Relaxed structures: TaV2SnS8

In TaV2SnS8, one V atom in 4 (site 2 of 2) was replaced by Al, Ga or In. All runs used one cell of 24 atoms, in which the atoms and the lattice relaxed.

TaV2SnS8 (P2/m), spin-polarized, relaxed in rVV10:
{"group": "P2/m", "cell": {"a": 6.137, "b": 3.462, "c": 11.501, "beta": 90.46}, "sites": [["S", "2m", 0.3068, 0, 0.1285], ["S", "2m", 0.337, 0, 0.6218], ["S", "2n", 0.1481, 0.5, 0.8761], ["S", "2n", 0.1688, 0.5, 0.374], ["Sn", "1e", 0.5, 0.5, 0], ["Ta", "1c", 0, 0, 0.5], ["V", "1a", 0, 0, 0], ["V", "1h", 0.5, 0.5, 0.5]]}

Al substituting for V (site 2 of 2) in TaV2SnS8 (P2/m), 1 in 4, spin-polarized, relaxed in r2SCAN+D3(BJ):
{"group": "C2/m", "cell": {"a": 12.164, "b": 6.922, "c": 12.966, "beta": 117.75}, "sites": [["Al", "2c", 0, 0, 0.5], ["S", "4i", 0.0037, 0, 0.8772], ["S", "4i", 0.0254, 0.5, 0.8803], ["S", "4i", 0.2266, 0.5, 0.6235], ["S", "4i", 0.2317, 0, 0.6244], ["S", "8j", 0.024, 0.2457, 0.3831], ["S", "8j", 0.2191, 0.2525, 0.1247], ["Sn", "4i", 0.2329, 0, 0.9899], ["Ta", "4f", 0.25, 0.25, 0.5], ["V", "2d", 0, 0.5, 0.5], ["V", "4g", 0, 0.2717, 0]]}

Al substituting for V (site 2 of 2) in TaV2SnS8 (P2/m), 1 in 4, spin-polarized, relaxed in rVV10:
{"group": "C2/m", "cell": {"a": 12.376, "b": 6.989, "c": 12.986, "beta": 118.35}, "sites": [["Al", "2c", 0, 0, 0.5], ["S", "4i", 0.1012, 0.5, 0.3747], ["S", "4i", 0.1072, 0, 0.3731], ["S", "4i", 0.1278, 0.5, 0.127], ["S", "4i", 0.143, 0, 0.1203], ["S", "8j", 0.0894, 0.2526, 0.8728], ["S", "8j", 0.1408, 0.2471, 0.6187], ["Sn", "4i", 0.2469, 0.5, 0.0156], ["Ta", "4f", 0.25, 0.25, 0.5], ["V", "2d", 0, 0.5, 0.5], ["V", "4g", 0, 0.229, 0]]}

Ga substituting for V (site 2 of 2) in TaV2SnS8 (P2/m), 1 in 4, spin-polarized, relaxed in r2SCAN+D3(BJ):
{"group": "C2/m", "cell": {"a": 12.235, "b": 6.936, "c": 12.953, "beta": 117.87}, "sites": [["Ga", "2c", 0, 0, 0.5], ["S", "4i", 0.0035, 0, 0.877], ["S", "4i", 0.0259, 0.5, 0.8808], ["S", "4i", 0.2261, 0.5, 0.6235], ["S", "4i", 0.2384, 0, 0.6265], ["S", "8j", 0.0245, 0.2475, 0.3828], ["S", "8j", 0.2188, 0.2521, 0.1243], ["Sn", "4i", 0.232, 0, 0.9889], ["Ta", "4f", 0.25, 0.25, 0.5], ["V", "2d", 0, 0.5, 0.5], ["V", "4g", 0, 0.2718, 0]]}

Ga substituting for V (site 2 of 2) in TaV2SnS8 (P2/m), 1 in 4, spin-polarized, relaxed in rVV10:
{"group": "C2/m", "cell": {"a": 12.47, "b": 7.016, "c": 12.98, "beta": 118.65}, "sites": [["Ga", "2c", 0, 0, 0.5], ["S", "4i", 0.0011, 0, 0.1272], ["S", "4i", 0.024, 0.5, 0.8801], ["S", "4i", 0.2264, 0.5, 0.6254], ["S", "4i", 0.2405, 0, 0.6289], ["S", "8j", 0.0231, 0.2522, 0.3804], ["S", "8j", 0.2161, 0.2474, 0.1262], ["Sn", "4i", 0.2275, 0, 0.9816], ["Ta", "4f", 0.25, 0.25, 0.5], ["V", "2d", 0, 0.5, 0.5], ["V", "4g", 0, 0.2751, 0]]}

In substituting for V (site 2 of 2) in TaV2SnS8 (P2/m), 1 in 4, spin-polarized, relaxed in r2SCAN+D3(BJ):
{"group": "C2/m", "cell": {"a": 12.373, "b": 6.995, "c": 12.973, "beta": 118.25}, "sites": [["In", "2c", 0, 0, 0.5], ["S", "4i", 0.0029, 0, 0.8771], ["S", "4i", 0.0265, 0.5, 0.8825], ["S", "4i", 0.2272, 0.5, 0.623], ["S", "4i", 0.2426, 0, 0.6285], ["S", "8j", 0.027, 0.261, 0.3777], ["S", "8j", 0.2185, 0.2517, 0.123], ["Sn", "4i", 0.2301, 0, 0.9874], ["Ta", "4f", 0.25, 0.25, 0.5], ["V", "2d", 0, 0.5, 0.5], ["V", "4g", 0, 0.2729, 0]]}

In substituting for V (site 2 of 2) in TaV2SnS8 (P2/m), 1 in 4, spin-polarized, relaxed in rVV10:
{"group": "C2/m", "cell": {"a": 12.585, "b": 7.076, "c": 12.993, "beta": 118.93}, "sites": [["In", "2c", 0, 0, 0.5], ["S", "4i", 0.1022, 0.5, 0.3753], ["S", "4i", 0.1142, 0, 0.3689], ["S", "4i", 0.1255, 0.5, 0.127], ["S", "4i", 0.1428, 0, 0.1185], ["S", "8j", 0.0904, 0.2525, 0.8749], ["S", "8j", 0.1497, 0.2639, 0.6246], ["Sn", "4i", 0.2456, 0.5, 0.0193], ["Ta", "4f", 0.25, 0.25, 0.5], ["V", "2d", 0, 0.5, 0.5], ["V", "4g", 0, 0.2239, 0]]}
